Relaxed structures: Hf6PtSn

One point defect at a time was put into Hf6PtSn: Pt vacancy; Sn-on-Pt antisite; Hf-on-Pt antisite. The perfect cell has 32 atoms. Its lattice was held, and the atoms relaxed.

A neutral Pt vacancy in Hf6PtSn (Pm-3), 32-atom cell, relaxed in r2SCAN:
{"group": "Im-3", "cell": {"a": 10.943}, "sites": [["Hf", "24g", 0, 0.1226, 0.2581], ["Hf", "24g", 0, 0.3767, 0.2513], ["Pt", "6b", 0, 0, 0.5], ["Sn", "8c", 0.25, 0.25, 0.25]]}

A neutral Pt vacancy in Hf6PtSn (Pm-3), 32-atom cell, relaxed in PBEsol:
{"group": "Im-3", "cell": {"a": 10.841}, "sites": [["Hf", "24g", 0, 0.1229, 0.2574], ["Hf", "24g", 0, 0.3767, 0.2514], ["Pt", "6b", 0, 0, 0.5], ["Sn", "8c", 0.25, 0.25, 0.25]]}

A neutral Sn-on-Pt antisite in Hf6PtSn (Pm-3), 32-atom cell, relaxed in r2SCAN:
{"group": "Im-3", "cell": {"a": 10.943}, "sites": [["Hf", "24g", 0, 0.123, 0.2586], ["Hf", "24g", 0, 0.3773, 0.25], ["Pt", "6b", 0, 0, 0.5], ["Sn", "2a", 0, 0, 0], ["Sn", "8c", 0.25, 0.25, 0.25]]}

A neutral Sn-on-Pt antisite in Hf6PtSn (Pm-3), 32-atom cell, relaxed in PBEsol:
{"group": "Im-3", "cell": {"a": 10.841}, "sites": [["Hf", "24g", 0, 0.1232, 0.2585], ["Hf", "24g", 0, 0.3771, 0.2501], ["Pt", "6b", 0, 0, 0.5], ["Sn", "2a", 0, 0, 0], ["Sn", "8c", 0.25, 0.25, 0.25]]}

A neutral Hf-on-Pt antisite in Hf6PtSn (Pm-3), 32-atom cell, relaxed in r2SCAN:
{"group": "Im-3", "cell": {"a": 10.943}, "sites": [["Hf", "2a", 0, 0, 0], ["Hf", "24g", 0, 0.1256, 0.2523], ["Hf", "24g", 0, 0.3802, 0.2525], ["Pt", "6b", 0, 0, 0.5], ["Sn", "8c", 0.25, 0.25, 0.25]]}

A neutral Hf-on-Pt antisite in Hf6PtSn (Pm-3), 32-atom cell, relaxed in PBEsol:
{"group": "Im-3", "cell": {"a": 10.841}, "sites": [["Hf", "2a", 0, 0, 0], ["Hf", "24g", 0, 0.1254, 0.2534], ["Hf", "24g", 0, 0.3792, 0.2532], ["Pt", "6b", 0, 0, 0.5], ["Sn", "8c", 0.25, 0.25, 0.25]]}
